Trigonal Ga2AsN3 from first principles

Ga2AsN3 was derived from Ga2AlN3 (R3; itself made from GaN by substitution) by replacing Al by As.

Method
Structure relaxed by r2SCAN in the program VASP. Relaxed separately: PBEsol (VASP) and the machine-learned potential PET-MAD-S 1.6.

Computing times, on virtual CPUs of a shared Intel Xeon server
Method | k-points | One run
r2SCAN (VASP) | 7×7×7 | not given
PBEsol (VASP) | 7×7×7 | not given
r2SCAN+D3(BJ) (GPAW) | 7×7×7 | 8.2 min on 8 CPUs
PET-MAD-S 1.6 | n/a | under 1 s on 1 CPU
One run is the wall time to compute the 12-atom cell from scratch, at fixed geometry with those k-points, plus any analysis of its bands, orbitals and charges, which differs between methods.

A machine-learned potential finds that this structure, once disturbed, distorts and gains at least 130 meV per atom. The density of states is a broadened average over interpolated bands, and can be 20% or more from the value at the Fermi level itself.

Properties
Property | r2SCAN | PBEsol | PET-MAD-S 1.6
Formation energy (eV/atom) | 0.067 | 0.026 | 0.035
Volume per atom (Å³) | 12.56 | 12.47 | 12.47
Density of states within 0.4 eV of E_F (states/eV per atom) | 0.14 | 0.15 | n/a

It has no band gap in r2SCAN. Local-orbital AM05 in the program SIESTA has no result, as its relaxation didn't settle in 14 steps.

Stability
At 0 K, PET-MAD-S 1.6 finds it unstable, with imaginary vibration at the zone centre (down to 316i cm⁻¹). In r2SCAN it is unstable against its elements.

Structure
The crystal is trigonal (R3). Its primitive cell in POSCAR format:
Ga2AsN3
1.0
2.9481 1.7021 5.007
-2.9481 1.7021 5.007
0 -3.4041 5.007
N As Ga
6 2 4
Direct
0.373 0.373 0.373
0.5648 0.1759 0.872
0.7003 0.7003 0.7003
0.872 0.5648 0.1759
0.0467 0.0467 0.0467
0.1759 0.872 0.5648
0.5057 0.5057 0.5057
0.1782 0.1782 0.1782
0.3311 0.9978 0.6749
0.8295 0.8295 0.8295
0.6749 0.3311 0.9978
0.9978 0.6749 0.3311